Relaxed structures: ScPd

The amount of Ag in ScPd was varied, by putting it in place of one Pd atom in cells of 64, 32 and 16 atoms. In each cell the atoms and the lattice relaxed.

ScPd (Pm-3m), relaxed in r2SCAN (our DFT code):
{"group": "Pm-3m", "cell": {"a": 3.292}, "sites": [["Pd", "1b", 0.5, 0.5, 0.5], ["Sc", "1a", 0, 0, 0]]}

ScPd (Pm-3m), relaxed in AM05 (VASP):
{"group": "Pm-3m", "cell": {"a": 3.268}, "sites": [["Pd", "1b", 0.5, 0.5, 0.5], ["Sc", "1a", 0, 0, 0]]}

ScPd (Pm-3m), relaxed in SCAN (VASP):
{"group": "Pm-3m", "cell": {"a": 3.28}, "sites": [["Pd", "1b", 0.5, 0.5, 0.5], ["Sc", "1a", 0, 0, 0]]}

ScPd (Pm-3m), relaxed in HSE06 (our DFT code):
{"group": "Pm-3m", "cell": {"a": 3.305}, "sites": [["Pd", "1b", 0.5, 0.5, 0.5], ["Sc", "1a", 0, 0, 0]]}

Ag substituting for Pd in ScPd (Pm-3m), 3.12% Ag, relaxed in r2SCAN (our DFT code):
{"group": "Im-3m", "cell": {"a": 13.189}, "sites": [["Ag", "2a", 0, 0, 0], ["Pd", "6b", 0, 0, 0.5], ["Pd", "8c", 0.25, 0.25, 0.25], ["Pd", "12d", 0, 0.25, 0.5], ["Pd", "12e", 0, 0, 0.2504], ["Pd", "24h", 0, 0.2509, 0.2509], ["Sc", "16f", 0.1267, 0.1267, 0.1267], ["Sc", "48k", 0.1248, 0.3751, 0.3751]]}

Ag substituting for Pd in ScPd (Pm-3m), 3.12% Ag, relaxed in PBEsol (our DFT code):
{"group": "Im-3m", "cell": {"a": 13.078}, "sites": [["Ag", "2a", 0, 0, 0], ["Pd", "6b", 0, 0, 0.5], ["Pd", "8c", 0.25, 0.25, 0.25], ["Pd", "12d", 0, 0.25, 0.5], ["Pd", "12e", 0, 0, 0.2504], ["Pd", "24h", 0, 0.2508, 0.2508], ["Sc", "16f", 0.1267, 0.1267, 0.1267], ["Sc", "48k", 0.1248, 0.3751, 0.3751]]}

Ag substituting for Pd in ScPd (Pm-3m), 6.25% Ag, relaxed in r2SCAN (our DFT code):
{"group": "Fm-3m", "cell": {"a": 13.207}, "sites": [["Ag", "4a", 0, 0, 0], ["Pd", "4b", 0, 0, 0.5], ["Pd", "8c", 0.25, 0.25, 0.25], ["Pd", "24d", 0, 0.25, 0.25], ["Pd", "24e", 0, 0, 0.25], ["Sc", "32f", 0.1245, 0.1245, 0.3755], ["Sc", "32f", 0.1267, 0.1267, 0.1267]]}

Ag substituting for Pd in ScPd (Pm-3m), 6.25% Ag, relaxed in PBEsol (our DFT code):
{"group": "Fm-3m", "cell": {"a": 13.096}, "sites": [["Ag", "4a", 0, 0, 0], ["Pd", "4b", 0, 0, 0.5], ["Pd", "8c", 0.25, 0.25, 0.25], ["Pd", "24d", 0, 0.25, 0.25], ["Pd", "24e", 0, 0, 0.25], ["Sc", "32f", 0.1245, 0.1245, 0.3755], ["Sc", "32f", 0.1267, 0.1267, 0.1267]]}

Ag substituting for Pd in ScPd (Pm-3m), 12.5% Ag, relaxed in r2SCAN (our DFT code) (doubtful: the k-mesh, or the interpolation on it, may be too coarse):
{"group": "Pm-3m", "cell": {"a": 6.62}, "sites": [["Ag", "1a", 0, 0, 0], ["Pd", "1b", 0.5, 0.5, 0.5], ["Pd", "3c", 0, 0.5, 0.5], ["Pd", "3d", 0, 0, 0.5], ["Sc", "8g", 0.252, 0.252, 0.252]]}

Ag substituting for Pd in ScPd (Pm-3m), 12.5% Ag, relaxed in PBEsol (our DFT code) (doubtful: the k-mesh, or the interpolation on it, may be too coarse):
{"group": "Pm-3m", "cell": {"a": 6.564}, "sites": [["Ag", "1a", 0, 0, 0], ["Pd", "1b", 0.5, 0.5, 0.5], ["Pd", "3c", 0, 0.5, 0.5], ["Pd", "3d", 0, 0, 0.5], ["Sc", "8g", 0.252, 0.252, 0.252]]}

Ag substituting for Pd in ScPd (Pm-3m), 12.5% Ag, relaxed in AM05 (VASP) (doubtful: the k-mesh, or the interpolation on it, may be too coarse):
{"group": "Pm-3m", "cell": {"a": 6.57}, "sites": [["Ag", "1a", 0, 0, 0], ["Pd", "1b", 0.5, 0.5, 0.5], ["Pd", "3c", 0, 0.5, 0.5], ["Pd", "3d", 0, 0, 0.5], ["Sc", "8g", 0.252, 0.252, 0.252]]}

Ag substituting for Pd in ScPd (Pm-3m), 12.5% Ag, relaxed in SCAN (VASP) (doubtful: the k-mesh, or the interpolation on it, may be too coarse):
{"group": "Pm-3m", "cell": {"a": 6.589}, "sites": [["Ag", "1a", 0, 0, 0], ["Pd", "1b", 0.5, 0.5, 0.5], ["Pd", "3c", 0, 0.5, 0.5], ["Pd", "3d", 0, 0, 0.5], ["Sc", "8g", 0.252, 0.252, 0.252]]}

Ag substituting for Pd in ScPd (Pm-3m), 12.5% Ag, relaxed in HSE06 (our DFT code) (doubtful: the k-mesh, or the interpolation on it, may be too coarse):
{"group": "Pm-3m", "cell": {"a": 6.638}, "sites": [["Ag", "1a", 0, 0, 0], ["Pd", "1b", 0.5, 0.5, 0.5], ["Pd", "3c", 0, 0.5, 0.5], ["Pd", "3d", 0, 0, 0.5], ["Sc", "8g", 0.252, 0.252, 0.252]]}
